Relaxed structures: GaSn

In GaSn, one Sn atom in 16 was replaced by Al, Zn or Bi. All runs used one cell of 32 atoms, in which the atoms and the lattice relaxed.

GaSn (I-4m2), relaxed in PBE:
{"group": "I-4m2", "cell": {"a": 5.537, "c": 3.129}, "sites": [["Ga", "2a", 0, 0, 0], ["Sn", "2d", 0, 0.5, 0.75]]}

Al substituting for Sn in GaSn (I-4m2), 1 in 16, relaxed in PBE:
{"group": "I-4m2", "cell": {"a": 11.034, "c": 12.473}, "sites": [["Al", "2a", 0, 0, 0], ["Ga", "8i", 0, 0.2383, 0.9482], ["Ga", "8i", 0, 0.2475, 0.6894], ["Ga", "8i", 0, 0.2508, 0.4336], ["Ga", "8i", 0, 0.2514, 0.1855], ["Sn", "2b", 0, 0, 0.5], ["Sn", "2c", 0, 0.5, 0.25], ["Sn", "2d", 0, 0.5, 0.75], ["Sn", "4e", 0, 0, 0.2404], ["Sn", "4f", 0, 0.5, 0.5028], ["Sn", "16j", 0.2476, 0.2515, 0.875]]}

Zn substituting for Sn in GaSn (I-4m2), 1 in 16, relaxed in PBE:
{"group": "I-4m2", "cell": {"a": 11.04, "c": 12.466}, "sites": [["Ga", "8i", 0, 0.2379, 0.9528], ["Ga", "8i", 0, 0.2476, 0.6858], ["Ga", "8i", 0, 0.25, 0.4326], ["Ga", "8i", 0, 0.2514, 0.1895], ["Sn", "2b", 0, 0, 0.5], ["Sn", "2c", 0, 0.5, 0.25], ["Sn", "2d", 0, 0.5, 0.75], ["Sn", "4e", 0, 0, 0.2404], ["Sn", "4f", 0, 0.5, 0.5023], ["Sn", "16j", 0.2471, 0.2497, 0.875], ["Zn", "2a", 0, 0, 0]]}

Bi substituting for Sn in GaSn (I-4m2), 1 in 16, relaxed in PBE:
{"group": "I-4m2", "cell": {"a": 11.101, "c": 12.536}, "sites": [["Bi", "2a", 0, 0, 0], ["Ga", "8i", 0, 0.2495, 0.1909], ["Ga", "8i", 0, 0.2501, 0.44], ["Ga", "8i", 0, 0.2507, 0.6847], ["Ga", "8i", 0, 0.2556, 0.9265], ["Sn", "2b", 0, 0, 0.5], ["Sn", "2c", 0, 0.5, 0.25], ["Sn", "2d", 0, 0.5, 0.75], ["Sn", "4e", 0, 0, 0.2535], ["Sn", "4f", 0, 0.5, 0.0012], ["Sn", "16j", 0.2481, 0.2511, 0.3749]]}
